Relaxed structures: AgCuCdSiTe4

In AgCuCdSiTe4, every Cd atom was replaced by Mg, Mn, Hg or Pb. Each began in the structure of AgCuCdSiTe4, and the atoms and the lattice relaxed within its symmetry.

AgCuCdSiTe4 (I-4), relaxed in OFR2 (VASP):
{"group": "I-4", "cell": {"a": 6.214, "c": 11.991}, "sites": [["Ag", "2a", 0, 0, 0], ["Cd", "2d", 0, 0.5, 0.75], ["Cu", "2b", 0, 0, 0.5], ["Si", "2c", 0, 0.5, 0.25], ["Te", "8g", 0.2162, 0.2577, 0.3794]]}

AgCuCdSiTe4 (I-4), relaxed in HSEsol (our DFT code):
{"group": "I-4", "cell": {"a": 6.183, "c": 12.036}, "sites": [["Ag", "2a", 0, 0, 0], ["Cd", "2d", 0, 0.5, 0.75], ["Cu", "2b", 0, 0, 0.5], ["Si", "2c", 0, 0.5, 0.25], ["Te", "8g", 0.2161, 0.2594, 0.3776]]}

AgCuMgSiTe4 (I-4), relaxed in PBEsol (our DFT code):
{"group": "I-4", "cell": {"a": 6.22, "c": 11.877}, "sites": [["Ag", "2a", 0, 0, 0], ["Cu", "2b", 0, 0, 0.5], ["Mg", "2d", 0, 0.5, 0.75], ["Si", "2c", 0, 0.5, 0.25], ["Te", "8g", 0.2177, 0.2567, 0.379]]}

AgCuMgSiTe4 (I-4), relaxed in r2SCAN+rVV10 (our DFT code):
{"group": "I-4", "cell": {"a": 6.225, "c": 11.973}, "sites": [["Ag", "2a", 0, 0, 0], ["Cu", "2b", 0, 0, 0.5], ["Mg", "2d", 0, 0.5, 0.75], ["Si", "2c", 0, 0.5, 0.25], ["Te", "8g", 0.2171, 0.7439, 0.3771]]}

AgCuMgSiTe4 (I-4), relaxed in HSEsol (our DFT code):
{"group": "I-4", "cell": {"a": 6.198, "c": 11.933}, "sites": [["Ag", "2a", 0, 0, 0], ["Cu", "2b", 0, 0, 0.5], ["Mg", "2d", 0, 0.5, 0.75], ["Si", "2c", 0, 0.5, 0.25], ["Te", "8g", 0.217, 0.2584, 0.3767]]}

AgCuMgSiTe4 (I-4), relaxed in HSE06 (our DFT code):
{"group": "I-4", "cell": {"a": 6.248, "c": 12.143}, "sites": [["Ag", "2a", 0, 0, 0], ["Cu", "2b", 0, 0, 0.5], ["Mg", "2d", 0, 0.5, 0.75], ["Si", "2c", 0, 0.5, 0.25], ["Te", "8g", 0.2168, 0.7414, 0.3751]]}

AgCuMnSiTe4 (I-4), spin-polarized, relaxed in r2SCAN (our DFT code):
{"group": "I-4", "cell": {"a": 6.184, "c": 12.089}, "sites": [["Ag", "2a", 0, 0, 0], ["Cu", "2b", 0, 0, 0.5], ["Mn", "2d", 0, 0.5, 0.75], ["Si", "2c", 0, 0.5, 0.25], ["Te", "8g", 0.2215, 0.2516, 0.3746]]}

AgCuMnSiTe4 (I-4), spin-polarized, relaxed in PBEsol (our DFT code):
{"group": "I-4", "cell": {"a": 6.1, "c": 11.92}, "sites": [["Ag", "2a", 0, 0, 0], ["Cu", "2b", 0, 0, 0.5], ["Mn", "2d", 0, 0.5, 0.75], ["Si", "2c", 0, 0.5, 0.25], ["Te", "8g", 0.2273, 0.247, 0.3749]]}

AgCuMnSiTe4 (I-4), spin-polarized, relaxed in r2SCAN+rVV10 (our DFT code):
{"group": "I-4", "cell": {"a": 6.154, "c": 12.001}, "sites": [["Ag", "2a", 0, 0, 0], ["Cu", "2b", 0, 0, 0.5], ["Mn", "2d", 0, 0.5, 0.75], ["Si", "2c", 0, 0.5, 0.25], ["Te", "8g", 0.2222, 0.7489, 0.3749]]}

AgCuMnSiTe4 (I-4), spin-polarized, relaxed in HSEsol (our DFT code):
{"group": "I-4", "cell": {"a": 6.141, "c": 11.976}, "sites": [["Ag", "2a", 0, 0, 0], ["Cu", "2b", 0, 0, 0.5], ["Mn", "2d", 0, 0.5, 0.75], ["Si", "2c", 0, 0.5, 0.25], ["Te", "8g", 0.2208, 0.2546, 0.3749]]}

AgCuHgSiTe4 (I-4), relaxed in r2SCAN+rVV10 (our DFT code):
{"group": "I-4", "cell": {"a": 6.243, "c": 11.978}, "sites": [["Ag", "2a", 0, 0, 0], ["Cu", "2b", 0, 0, 0.5], ["Hg", "2d", 0, 0.5, 0.75], ["Si", "2c", 0, 0.5, 0.25], ["Te", "8g", 0.2146, 0.2587, 0.3794]]}

AgCuHgSiTe4 (I-4), relaxed in HSEsol (our DFT code):
{"group": "I-4", "cell": {"a": 6.174, "c": 12.051}, "sites": [["Ag", "2a", 0, 0, 0], ["Cu", "2b", 0, 0, 0.5], ["Hg", "2d", 0, 0.5, 0.75], ["Si", "2c", 0, 0.5, 0.25], ["Te", "8g", 0.2163, 0.2594, 0.3779]]}

AgCuPbSiTe4 (I-4), unstable to distortion according to a learned potential, relaxed in PBEsol (our DFT code):
{"group": "I-4", "cell": {"a": 6.623, "c": 11.172}, "sites": [["Ag", "2a", 0, 0, 0], ["Cu", "2b", 0, 0, 0.5], ["Pb", "2d", 0, 0.5, 0.75], ["Si", "2c", 0, 0.5, 0.25], ["Te", "8g", 0.1985, 0.2754, 0.3909]]}

AgCuPbSiTe4 (I-4), unstable to distortion according to a learned potential, relaxed in LDA (VASP):
{"group": "I-4", "cell": {"a": 6.558, "c": 11.119}, "sites": [["Ag", "2a", 0, 0, 0], ["Cu", "2b", 0, 0, 0.5], ["Pb", "2d", 0, 0.5, 0.75], ["Si", "2c", 0, 0.5, 0.25], ["Te", "8g", 0.1999, 0.7252, 0.3916]]}

AgCuPbSiTe4 (I-4), unstable to distortion according to a learned potential, relaxed in OFR2 (VASP):
{"group": "I-4", "cell": {"a": 6.648, "c": 11.113}, "sites": [["Ag", "2a", 0, 0, 0], ["Cu", "2b", 0, 0, 0.5], ["Pb", "2d", 0, 0.5, 0.75], ["Si", "2c", 0, 0.5, 0.25], ["Te", "8g", 0.1979, 0.2752, 0.3903]]}

AgCuPbSiTe4 (I-4), unstable to distortion according to a learned potential, relaxed in r2SCAN+rVV10 (our DFT code):
{"group": "I-4", "cell": {"a": 6.738, "c": 10.875}, "sites": [["Ag", "2a", 0, 0, 0], ["Cu", "2b", 0, 0, 0.5], ["Pb", "2d", 0, 0.5, 0.75], ["Si", "2c", 0, 0.5, 0.25], ["Te", "8g", 0.1965, 0.2758, 0.3905]]}

AgCuPbSiTe4 (I-4), unstable to distortion according to a learned potential, relaxed in HSEsol (our DFT code):
{"group": "I-4", "cell": {"a": 6.644, "c": 11.105}, "sites": [["Ag", "2a", 0, 0, 0], ["Cu", "2b", 0, 0, 0.5], ["Pb", "2d", 0, 0.5, 0.75], ["Si", "2c", 0, 0.5, 0.25], ["Te", "8g", 0.1976, 0.2773, 0.3887]]}

AgCuPbSiTe4 (I-4), unstable to distortion according to a learned potential, relaxed in HSE06 (our DFT code):
{"group": "I-4", "cell": {"a": 6.7, "c": 11.377}, "sites": [["Ag", "2a", 0, 0, 0], ["Cu", "2b", 0, 0, 0.5], ["Pb", "2d", 0, 0.5, 0.75], ["Si", "2c", 0, 0.5, 0.25], ["Te", "8g", 0.1966, 0.2778, 0.3868]]}

AgCuMgSiTe4 (I-4), held on the lattice of AgCuCdSiTe4, relaxed in r2SCAN (our DFT code):
{"group": "I-4", "cell": {"a": 6.264, "c": 12.103}, "sites": [["Ag", "2a", 0, 0, 0], ["Cu", "2b", 0, 0, 0.5], ["Mg", "2d", 0, 0.5, 0.75], ["Si", "2c", 0, 0.5, 0.25], ["Te", "8g", 0.2165, 0.2566, 0.3767]]}

AgCuMgSiTe4 (I-4), held on the lattice of AgCuCdSiTe4, relaxed in PBEsol (our DFT code):
{"group": "I-4", "cell": {"a": 6.204, "c": 11.976}, "sites": [["Ag", "2a", 0, 0, 0], ["Cu", "2b", 0, 0, 0.5], ["Mg", "2d", 0, 0.5, 0.75], ["Si", "2c", 0, 0.5, 0.25], ["Te", "8g", 0.2177, 0.2567, 0.3788]]}

AgCuMgSiTe4 (I-4), held on the lattice of AgCuCdSiTe4, relaxed in r2SCAN+rVV10 (our DFT code):
{"group": "I-4", "cell": {"a": 6.232, "c": 12.018}, "sites": [["Ag", "2a", 0, 0, 0], ["Cu", "2b", 0, 0, 0.5], ["Mg", "2d", 0, 0.5, 0.75], ["Si", "2c", 0, 0.5, 0.25], ["Te", "8g", 0.217, 0.2562, 0.3771]]}

AgCuMgSiTe4 (I-4), held on the lattice of AgCuCdSiTe4, relaxed in HSEsol (our DFT code):
{"group": "I-4", "cell": {"a": 6.183, "c": 12.035}, "sites": [["Ag", "2a", 0, 0, 0], ["Cu", "2b", 0, 0, 0.5], ["Mg", "2d", 0, 0.5, 0.75], ["Si", "2c", 0, 0.5, 0.25], ["Te", "8g", 0.2171, 0.7416, 0.3765]]}

AgCuMgSiTe4 (I-4), held on the lattice of AgCuCdSiTe4, relaxed in HSE06 (our DFT code):
{"group": "I-4", "cell": {"a": 6.26, "c": 12.205}, "sites": [["Ag", "2a", 0, 0, 0], ["Cu", "2b", 0, 0, 0.5], ["Mg", "2d", 0, 0.5, 0.75], ["Si", "2c", 0, 0.5, 0.25], ["Te", "8g", 0.2165, 0.7412, 0.375]]}
